Relaxed structures: Al4PSb3

In Al4PSb3, a fraction x of the P atoms was replaced by As. Every composition used one cell of 16 atoms with 2 of these sites, and the atoms and the lattice relaxed.

Al8AsPSb6 (Amm2), relaxed in PBEsol (GPAW):
{"group": "Amm2", "cell": {"a": 8.512, "b": 8.494, "c": 11.98}, "sites": [["Al", "4c", 0.2648, 0, 0.0048], ["Al", "4c", 0.2708, 0, 0.507], ["Al", "4d", 0, 0.2495, 0.2552], ["Al", "4e", 0.5, 0.2439, 0.734], ["As", "2b", 0.5, 0, 0.1262], ["P", "2b", 0.5, 0, 0.625], ["Sb", "2a", 0, 0, 0.1241], ["Sb", "2a", 0, 0, 0.6238], ["Sb", "8f", 0.2603, 0.2497, 0.3747]]}
